Au10SnGe (P-1)

Au10SnGe was built from Cu5Ge (C2/m) by replacing Cu by Au, then replacing 50% of the Ge by Sn in an ordered pattern.

Method
Structure relaxed by PBEsol in our DFT code. Relaxed separately: the hybrid HSE06 (our DFT code), the machine-learned potential PET-OMAD-S and r2SCAN (our DFT code).

Computing times, on virtual CPUs of a shared AMD EPYC server
Method | k-points | One run
PBEsol (our DFT code) | 6×5×5 | 1.9 min on 1 CPU
r2SCAN (our DFT code) | 6×5×5 | 63 s on 2 CPUs
rMS-RPBEl (VASP) | 6×5×5 | not given
HSE06 (our DFT code) | 6×5×5 | 2 min on 8 CPUs
HSE12 (our DFT code) | 6×5×5 | 1.9 min on 8 CPUs
PET-OMAD-S | n/a | under 1 s on 1 CPU
One run is the wall time to compute the 12-atom cell from scratch, at fixed geometry with those k-points, plus any analysis of its bands, orbitals and charges, which differs between methods.

PBEsol: This metal's shear constants change too much with the k-mesh or smearing to give. HSE06 tends to make a metal's bands too wide and its moments too large, so a GGA is often nearer to measurement. The density of states is a broadened average over interpolated bands, and can be 20% or more from the value at the Fermi level itself.

Structure
Triclinic, P-1 (No. 2), with a = 5.104 Å, b = 6.573 Å, c = 7.130 Å, α = 112.5°, β = 91.5°, γ = 105.6°
Au 2i (0.249, 0.250, 0.252), 2i (0.088, 0.754, 0.083), 2i (0.587, 0.247, 0.579), 2i (0.168, 0.496, 0.663), 2i (0.672, 0.002, 0.167)
Sn 1e (1/2, 1/2, 0)
Ge 1b (0, 0, 1/2)

Stability
At 0 K, PBEsol finds no imaginary vibration at the zone centre.

Properties
Formation energy (eV/atom): PBEsol gives −0.003, HSE06 gives 0.027, PET-OMAD-S gives 0.001, r2SCAN gives 0.053
Volume per atom (Å³): PBEsol gives 17.56, HSE06 gives 18.07, PET-OMAD-S gives 17.53, r2SCAN gives 18.07
Bulk modulus (GPa): PBEsol gives 147, PET-OMAD-S gives 132, r2SCAN gives 130
Density of states within 0.4 eV of E_F (states/eV per atom): PBEsol gives 0.32, HSE06 gives 0.27, r2SCAN gives 0.31

It has no band gap in PBEsol. It has none in HSE06 or HSE12 either.